Relaxed structures: Cu6SnWSe8

In Cu6SnWSe8, every Sn atom was replaced by Ti, Ge or Pb. Each began in the structure of Cu6SnWSe8, and the atoms and the lattice relaxed within its symmetry.

Cu6SnWSe8 (F-43m), relaxed in PBEsol (VASP):
{"group": "F-43m", "cell": {"a": 11.208}, "sites": [["Cu", "24f", 0, 0, 0.2467], ["Se", "16e", 0.1172, 0.1172, 0.6172], ["Se", "16e", 0.1235, 0.1235, 0.1235], ["Sn", "4d", 0.25, 0.25, 0.75], ["W", "4a", 0, 0, 0]]}

Cu6TiWSe8 (F-43m), relaxed in PBEsol (VASP):
{"group": "F-43m", "cell": {"a": 11.071}, "sites": [["Cu", "24f", 0, 0, 0.2493], ["Se", "16e", 0.1238, 0.1238, 0.6238], ["Se", "16e", 0.1251, 0.1251, 0.1251], ["Ti", "4d", 0.25, 0.25, 0.75], ["W", "4a", 0, 0, 0]]}

Cu6GeWSe8 (F-43m), relaxed in PBEsol (VASP):
{"group": "F-43m", "cell": {"a": 11.075}, "sites": [["Cu", "24f", 0, 0, 0.2488], ["Ge", "4d", 0.25, 0.25, 0.75], ["Se", "16e", 0.1228, 0.1228, 0.6228], ["Se", "16e", 0.1249, 0.1249, 0.1249], ["W", "4a", 0, 0, 0]]}

Cu6PbWSe8 (F-43m), relaxed in PBEsol (VASP):
{"group": "F-43m", "cell": {"a": 11.277}, "sites": [["Cu", "24f", 0, 0, 0.2469], ["Pb", "4d", 0.25, 0.25, 0.75], ["Se", "16e", 0.1134, 0.1134, 0.6134], ["Se", "16e", 0.1227, 0.1227, 0.1227], ["W", "4a", 0, 0, 0]]}
